Relaxed structures: H2CuSO5

The amount of N in H2CuSO5 was varied, by putting it in place of one O atom (site 2 of 5) in cells of 36 and 18 atoms. In each cell the atoms and the lattice relaxed.

N substituting for O (site 2 of 5) in H2CuSO5 (P-1), 5% N, spin-polarized, relaxed in PBE+D3(BJ) (VASP):
36
Lattice="-4.9305 5.105 -0.0443 5.107 5.3429 0.0128 2.3295 -2.5972 -6.8147" pbc="T T T"
Cu -2.594 2.523 -6.831
Cu 2.445 2.569 -6.806
O 0.878 1.456 -6.366
O 5.935 1.612 -6.27
N 3.47 1.399 -5.786
O 3.64 6.636 -5.779
H 2.86 -0.017 -5.403
H 2.934 5.178 -5.361
S -0.084 1.547 -5.222
S 4.887 1.704 -5.199
O 2.472 -0.867 -4.954
O 2.532 4.376 -4.913
O -0.001 2.923 -4.667
H 1.583 -0.566 -4.623
O 5.021 3.07 -4.597
H 1.641 4.69 -4.605
O 0.165 0.509 -4.218
O 0.17 5.743 -4.236
Cu -1.239 3.884 -3.476
Cu 3.764 3.975 -3.399
O 2.342 2.15 -2.61
O 2.324 7.357 -2.574
H 0.862 3.129 -2.251
O -2.47 4.822 -2.276
O 2.527 4.933 -2.198
H 0.94 8.383 -2.224
O -0.026 3.468 -1.951
O 0.054 8.718 -1.91
S -2.39 6.18 -1.671
S 2.586 6.289 -1.603
H -0.442 2.687 -1.485
H -0.349 7.923 -1.454
O -1.017 6.395 -1.057
O -1.161 1.218 -1.016
O -3.414 6.264 -0.599
O 1.575 6.339 -0.487

N substituting for O (site 2 of 5) in H2CuSO5 (P-1), 10% N, spin-polarized, relaxed in PBE+D3(BJ) (VASP):
18
Lattice="4.9696 0.1138 0.0348 0.0811 5.25 0.0124 -2.303 2.6495 6.8389" pbc="T T T"
Cu 0.109 5.195 0.064
O 3.505 4.264 0.489
N 1.115 4.006 1.075
H 0.532 2.617 1.46
S 2.523 4.336 1.649
O 0.134 1.761 1.903
O 2.672 5.706 2.228
H 4.214 2.18 2.257
O 2.811 3.286 2.646
Cu 1.342 1.386 3.414
O -0.035 4.789 4.298
O 0.115 2.352 4.62
H -1.452 5.791 4.623
O 2.628 6.243 4.954
S 0.199 3.692 5.246
H 2.224 5.456 5.42
O 1.572 3.927 5.841
O -0.812 3.751 6.353
